Relaxed structures: LiBiCl4

Biaxial strain was applied to a sheet of LiBiCl4 in its plane. Positive strain is tensile. Only the atoms relaxed in the strained cells.

A sheet of LiBiCl4, relaxed in PBE (Quantum ESPRESSO):
6
Lattice="3.9853 0 0 0 6.8415 0 0 0 16.0787" pbc="T T F"
Cl 0 4.559 6.478
Cl 1.993 1.083 6.697
Li 0 0 8.039
Bi 1.993 3.421 8.039
Cl 1.993 5.758 9.381
Cl 0 2.282 9.601

A sheet of LiBiCl4, -1.5% biaxial strain in its plane, relaxed in PBE (Quantum ESPRESSO):
6
Lattice="3.9254 0 0 0 6.7414 0 0 0 16.0787" pbc="T T F"
Cl 0 4.517 6.459
Cl 1.963 1.053 6.67
Li 0 0 8.039
Bi 1.963 3.371 8.039
Cl 1.963 5.688 9.408
Cl 0 2.224 9.62

A sheet of LiBiCl4, -0.75% biaxial strain in its plane, relaxed in PBE (Quantum ESPRESSO):
6
Lattice="3.9553 0 0 0 6.7928 0 0 0 16.0787" pbc="T T F"
Cl 0 4.539 6.469
Cl 1.978 1.069 6.684
Li 0 0 8.039
Bi 1.978 3.396 8.039
Cl 1.978 5.724 9.395
Cl 0 2.253 9.61

A sheet of LiBiCl4, +0.75% biaxial strain in its plane, relaxed in PBE (Quantum ESPRESSO) (doubtful):
6
Lattice="4.0151 0 0 0 6.8954 0 0 0 16.0787" pbc="T T F"
Cl 0 4.579 6.486
Cl 2.008 1.099 6.713
Li 0 0 8.039
Bi 2.008 3.448 8.039
Cl 2.008 5.796 9.366
Cl 0 2.316 9.593

A sheet of LiBiCl4, +1.5% biaxial strain in its plane, relaxed in PBE (Quantum ESPRESSO) (doubtful):
6
Lattice="4.0449 0 0 0 6.9467 0 0 0 16.0787" pbc="T T F"
Cl 0 4.597 6.493
Cl 2.022 1.114 6.728
Li 0 0 8.039
Bi 2.022 3.473 8.039
Cl 2.022 5.833 9.351
Cl 0 2.35 9.586
